Relaxed structures: FePd3

In FePd3, one Fe atom in 8 was replaced by Mn, Ni or Ru. All runs used one cell of 32 atoms, in which the atoms and the lattice relaxed.

Mn substituting for Fe in FePd3 (Pm-3m), 1 in 8, spin-polarized, relaxed in PBEsol:
{"group": "Pm-3m", "cell": {"a": 7.659}, "sites": [["Fe", "1b", 0.5, 0.5, 0.5], ["Fe", "3c", 0, 0.5, 0.5], ["Fe", "3d", 0, 0, 0.5], ["Mn", "1a", 0, 0, 0], ["Pd", "12i", 0, 0.2514, 0.2514], ["Pd", "12j", 0.2503, 0.2503, 0.5]]}

Ni substituting for Fe in FePd3 (Pm-3m), 1 in 8, spin-polarized, relaxed in PBEsol:
{"group": "Pm-3m", "cell": {"a": 7.643}, "sites": [["Fe", "1b", 0.5, 0.5, 0.5], ["Fe", "3c", 0, 0.5, 0.5], ["Fe", "3d", 0, 0, 0.5], ["Ni", "1a", 0, 0, 0], ["Pd", "12i", 0, 0.2502, 0.2502], ["Pd", "12j", 0.25, 0.25, 0.5]]}

Ru substituting for Fe in FePd3 (Pm-3m), 1 in 8, spin-polarized, relaxed in PBEsol:
{"group": "Pm-3m", "cell": {"a": 7.666}, "sites": [["Fe", "1b", 0.5, 0.5, 0.5], ["Fe", "3c", 0, 0.5, 0.5], ["Fe", "3d", 0, 0, 0.5], ["Pd", "12i", 0, 0.251, 0.251], ["Pd", "12j", 0.2504, 0.2504, 0.5], ["Ru", "1a", 0, 0, 0]]}
